Relaxed structures: In3GaN4

In In3GaN4, a fraction x of the In atoms was replaced by Al. Every composition used one cell of 8 atoms with 3 of these sites, and the atoms and the lattice relaxed.

In3GaN4 (Cm), relaxed in PBE (our DFT code):
{"group": "Cm", "cell": {"a": 12.821, "b": 3.485, "c": 6.052, "beta": 117.92}, "sites": [["Ga", "2a", 0.2518, 0.5, 0.0898], ["In", "2a", 0.0058, 0, 0.6722], ["In", "2a", 0.2503, 0, 0.5797], ["In", "2a", 0.4953, 0, 0.162], ["N", "2a", 0.189, 0.5, 0.3355], ["N", "2a", 0.2003, 0, 0.8852], ["N", "2a", 0.4277, 0.5, 0.2655], ["N", "2a", 0.4398, 0, 0.77]]}

In3GaN4 (Cm), relaxed in LDA (CP2K):
{"group": "Cm", "cell": {"a": 12.621, "b": 3.423, "c": 5.947, "beta": 117.86}, "sites": [["Ga", "2a", 0.2516, 0.5, 0.0893], ["In", "2a", 0.0064, 0, 0.6722], ["In", "2a", 0.2504, 0, 0.58], ["In", "2a", 0.4956, 0, 0.1628], ["N", "2a", 0.1887, 0.5, 0.3351], ["N", "2a", 0.2004, 0, 0.8856], ["N", "2a", 0.4272, 0.5, 0.2652], ["N", "2a", 0.4397, 0, 0.7699]]}

AlIn2GaN4 (Cm), relaxed in r2SCAN (our DFT code):
{"group": "Cm", "cell": {"a": 12.245, "b": 3.328, "c": 5.816, "beta": 117.86}, "sites": [["Al", "2a", 0.4961, 0, 0.1582], ["Ga", "2a", 0.2559, 0.5, 0.0923], ["In", "2a", 0.005, 0, 0.6747], ["In", "2a", 0.2448, 0, 0.5738], ["N", "2a", 0.1739, 0.5, 0.316], ["N", "2a", 0.2023, 0, 0.8913], ["N", "2a", 0.4401, 0, 0.7988], ["N", "2a", 0.4418, 0.5, 0.255]]}

AlIn2GaN4 (Cm), relaxed in LDA (CP2K):
{"group": "Cm", "cell": {"a": 12.187, "b": 3.305, "c": 5.771, "beta": 117.78}, "sites": [["Al", "2a", 0.4962, 0, 0.1588], ["Ga", "2a", 0.2562, 0.5, 0.0928], ["In", "2a", 0.0053, 0, 0.6746], ["In", "2a", 0.2452, 0, 0.5738], ["N", "2a", 0.1735, 0.5, 0.3156], ["N", "2a", 0.2022, 0, 0.891], ["N", "2a", 0.44, 0, 0.7987], ["N", "2a", 0.4416, 0.5, 0.2548]]}

Al2InGaN4 (Cm), relaxed in PBE (our DFT code):
{"group": "Cm", "cell": {"a": 11.953, "b": 3.253, "c": 5.659, "beta": 117.69}, "sites": [["Al", "2a", 0.2461, 0, 0.9127], ["Al", "2a", 0.4999, 0, 0.8368], ["Ga", "2a", 0.2567, 0.5, 0.4249], ["In", "2a", 0.0001, 0, 0.3287], ["N", "2a", 0.187, 0.5, 0.0174], ["N", "2a", 0.2018, 0, 0.5399], ["N", "2a", 0.4246, 0, 0.064], ["N", "2a", 0.4439, 0.5, 0.6356]]}

Al2InGaN4 (Cm), relaxed in r2SCAN (our DFT code):
{"group": "Cm", "cell": {"a": 11.845, "b": 3.224, "c": 5.611, "beta": 117.68}, "sites": [["Al", "2a", 0.2462, 0, 0.9127], ["Al", "2a", 0.4996, 0, 0.8366], ["Ga", "2a", 0.2567, 0.5, 0.4248], ["In", "2a", 0.0002, 0, 0.3287], ["N", "2a", 0.1871, 0.5, 0.0183], ["N", "2a", 0.2019, 0, 0.5396], ["N", "2a", 0.4247, 0, 0.0643], ["N", "2a", 0.4436, 0.5, 0.635]]}

Al3GaN4 (Cm), relaxed in PBE (our DFT code):
{"group": "Cm", "cell": {"a": 11.537, "b": 3.152, "c": 5.455, "beta": 118.22}, "sites": [["Al", "2a", 0.0012, 0.5, 0.1672], ["Al", "2a", 0.2499, 0, 0.5835], ["Al", "2a", 0.4985, 0.5, 0.666], ["Ga", "2a", 0.2508, 0.5, 0.0834], ["N", "2a", 0.1861, 0, 0.846], ["N", "2a", 0.1895, 0.5, 0.3631], ["N", "2a", 0.4392, 0, 0.7734], ["N", "2a", 0.4448, 0.5, 0.2773]]}
